Relaxed structures: Zr2CuAs2

Superlattices of Zr2CuAs2 and Zr2CuP2 were built with (0001) interfaces. Each has n planes of As and then n of P, and n was varied. Each stands free: its atoms and lattice relaxed, so the two kinds of layer share one in-plane lattice. The two pure crystals are given unstrained, in the same structure.

Zr2CuAs2 (P63/mmc), relaxed in PBEsol:
{"group": "P6_3/mmc", "cell": {"a": 3.949, "c": 12.95}, "sites": [["As", "2a", 0, 0, 0], ["As", "2c", "1/3", "2/3", 0.25], ["Cu", "2b", 0, 0, 0.25], ["Zr", "4f", "1/3", "2/3", 0.6083]]}

Zr2CuAsP (P3m1), 2 + 2 superlattice, relaxed in PBEsol:
{"group": "P3m1", "cell": {"a": 3.841, "c": 13.148}, "sites": [["As", "1a", 0, 0, 0.4971], ["As", "1c", "2/3", "1/3", 0.7514], ["Cu", "1a", 0, 0, 0.2419], ["Cu", "1a", 0, 0, 0.7611], ["P", "1a", 0, 0, 0.0028], ["P", "1b", "1/3", "2/3", 0.2463], ["Zr", "1b", "1/3", "2/3", 0.6139], ["Zr", "1b", "1/3", "2/3", 0.9015], ["Zr", "1c", "2/3", "1/3", 0.1054], ["Zr", "1c", "2/3", "1/3", 0.3786]]}

Zr2CuAsP (P3m1), 2 + 2 superlattice, relaxed in HSE06:
{"group": "P3m1", "cell": {"a": 3.846, "c": 13.373}, "sites": [["As", "1a", 0, 0, 0.4971], ["As", "1c", "2/3", "1/3", 0.7501], ["Cu", "1a", 0, 0, 0.2398], ["Cu", "1a", 0, 0, 0.7645], ["P", "1a", 0, 0, 0.0028], ["P", "1b", "1/3", "2/3", 0.2465], ["Zr", "1b", "1/3", "2/3", 0.6163], ["Zr", "1b", "1/3", "2/3", 0.9033], ["Zr", "1c", "2/3", "1/3", 0.1036], ["Zr", "1c", "2/3", "1/3", 0.376]]}

Zr2CuAsP (P3m1), 4 + 4 superlattice, relaxed in r2SCAN:
{"group": "P3m1", "cell": {"a": 3.867, "c": 26.624}, "sites": [["As", "1a", 0, 0, 0.4952], ["As", "1a", 0, 0, 0.7524], ["As", "1b", "1/3", "2/3", 0.6231], ["As", "1c", "2/3", "1/3", 0.8795], ["Cu", "1a", 0, 0, 0.126], ["Cu", "1a", 0, 0, 0.3671], ["Cu", "1a", 0, 0, 0.6266], ["Cu", "1a", 0, 0, 0.8824], ["P", "1a", 0, 0, 0.0048], ["P", "1a", 0, 0, 0.2476], ["P", "1b", "1/3", "2/3", 0.1262], ["P", "1c", "2/3", "1/3", 0.3696], ["Zr", "1b", "1/3", "2/3", 0.2984], ["Zr", "1b", "1/3", "2/3", 0.4353], ["Zr", "1b", "1/3", "2/3", 0.8084], ["Zr", "1b", "1/3", "2/3", 0.9549], ["Zr", "1c", "2/3", "1/3", 0.0557], ["Zr", "1c", "2/3", "1/3", 0.1961], ["Zr", "1c", "2/3", "1/3", 0.5542], ["Zr", "1c", "2/3", "1/3", 0.6965]]}

Zr2CuAsP (P3m1), 4 + 4 superlattice, relaxed in PBEsol:
{"group": "P3m1", "cell": {"a": 3.857, "c": 26.027}, "sites": [["As", "1a", 0, 0, 0.4952], ["As", "1a", 0, 0, 0.7522], ["As", "1b", "1/3", "2/3", 0.6234], ["As", "1c", "2/3", "1/3", 0.8796], ["Cu", "1a", 0, 0, 0.1261], ["Cu", "1a", 0, 0, 0.3678], ["Cu", "1a", 0, 0, 0.6249], ["Cu", "1a", 0, 0, 0.8825], ["P", "1a", 0, 0, 0.0049], ["P", "1a", 0, 0, 0.2477], ["P", "1b", "1/3", "2/3", 0.1263], ["P", "1c", "2/3", "1/3", 0.3697], ["Zr", "1b", "1/3", "2/3", 0.299], ["Zr", "1b", "1/3", "2/3", 0.4366], ["Zr", "1b", "1/3", "2/3", 0.8088], ["Zr", "1b", "1/3", "2/3", 0.9544], ["Zr", "1c", "2/3", "1/3", 0.0562], ["Zr", "1c", "2/3", "1/3", 0.196], ["Zr", "1c", "2/3", "1/3", 0.5528], ["Zr", "1c", "2/3", "1/3", 0.6957]]}

Zr2CuAsP (P3m1), 4 + 4 superlattice, relaxed in HSE06:
{"group": "P3m1", "cell": {"a": 3.881, "c": 26.182}, "sites": [["As", "1a", 0, 0, 0.4953], ["As", "1a", 0, 0, 0.7523], ["As", "1b", "1/3", "2/3", 0.6232], ["As", "1c", "2/3", "1/3", 0.8789], ["Cu", "1a", 0, 0, 0.1257], ["Cu", "1a", 0, 0, 0.367], ["Cu", "1a", 0, 0, 0.6263], ["Cu", "1a", 0, 0, 0.8833], ["P", "1a", 0, 0, 0.0048], ["P", "1a", 0, 0, 0.2475], ["P", "1b", "1/3", "2/3", 0.1263], ["P", "1c", "2/3", "1/3", 0.37], ["Zr", "1b", "1/3", "2/3", 0.2977], ["Zr", "1b", "1/3", "2/3", 0.4364], ["Zr", "1b", "1/3", "2/3", 0.8079], ["Zr", "1b", "1/3", "2/3", 0.9556], ["Zr", "1c", "2/3", "1/3", 0.0549], ["Zr", "1c", "2/3", "1/3", 0.1967], ["Zr", "1c", "2/3", "1/3", 0.5532], ["Zr", "1c", "2/3", "1/3", 0.697]]}

Zr2CuP2 (P63/mmc), relaxed in PBEsol:
{"group": "P6_3/mmc", "cell": {"a": 3.783, "c": 12.932}, "sites": [["Cu", "2b", 0, 0, 0.25], ["P", "2a", 0, 0, 0], ["P", "2c", "1/3", "2/3", 0.25], ["Zr", "4f", "1/3", "2/3", 0.6066]]}

Zr2CuP2 (P63/mmc), relaxed in HSE06:
{"group": "P6_3/mmc", "cell": {"a": 3.816, "c": 12.95}, "sites": [["Cu", "2b", 0, 0, 0.25], ["P", "2a", 0, 0, 0], ["P", "2c", "1/3", "2/3", 0.25], ["Zr", "4f", "1/3", "2/3", 0.604]]}
